Relaxed structures: RuPdSi2

In RuPdSi2, every Ru atom was replaced by Mo or Ir. Each began in the structure of RuPdSi2, and the atoms and the lattice relaxed within its symmetry.

RuPdSi2 (P4/mmm), relaxed in PBEsol (our DFT code):
{"group": "P4/mmm", "cell": {"a": 2.927, "c": 6.099}, "sites": [["Pd", "1b", 0, 0, 0.5], ["Ru", "1a", 0, 0, 0], ["Si", "2h", 0.5, 0.5, 0.2388]]}

RuPdSi2 (P4/mmm), relaxed in PBE (VASP):
{"group": "P4/mmm", "cell": {"a": 2.948, "c": 6.218}, "sites": [["Pd", "1b", 0, 0, 0.5], ["Ru", "1a", 0, 0, 0], ["Si", "2h", 0.5, 0.5, 0.2368]]}

RuPdSi2 (P4/mmm), relaxed in r2SCAN+SOC (our DFT code):
{"group": "P4/mmm", "cell": {"a": 2.918, "c": 6.19}, "sites": [["Pd", "1b", 0, 0, 0.5], ["Ru", "1a", 0, 0, 0], ["Si", "2h", 0.5, 0.5, 0.2367]]}

MoPdSi2 (P4/mmm), unstable to distortion according to a learned potential, relaxed in PBE (VASP):
{"group": "P4/mmm", "cell": {"a": 3.103, "c": 5.895}, "sites": [["Mo", "1a", 0, 0, 0], ["Pd", "1b", 0, 0, 0.5], ["Si", "2h", 0.5, 0.5, 0.23]]}

MoPdSi2 (P4/mmm), unstable to distortion according to a learned potential, relaxed in r2SCAN+SOC (our DFT code):
{"group": "P4/mmm", "cell": {"a": 3.086, "c": 5.839}, "sites": [["Mo", "1a", 0, 0, 0], ["Pd", "1b", 0, 0, 0.5], ["Si", "2h", 0.5, 0.5, 0.2295]]}

IrPdSi2 (P4/mmm), unstable to distortion according to a learned potential, relaxed in PBE (VASP):
{"group": "P4/mmm", "cell": {"a": 2.958, "c": 6.364}, "sites": [["Ir", "1a", 0, 0, 0], ["Pd", "1b", 0, 0, 0.5], ["Si", "2h", 0.5, 0.5, 0.2443]]}

IrPdSi2 (P4/mmm), unstable to distortion according to a learned potential, relaxed in r2SCAN+SOC (our DFT code):
{"group": "P4/mmm", "cell": {"a": 2.874, "c": 6.572}, "sites": [["Ir", "1a", 0, 0, 0], ["Pd", "1b", 0, 0, 0.5], ["Si", "2h", 0.5, 0.5, 0.243]]}
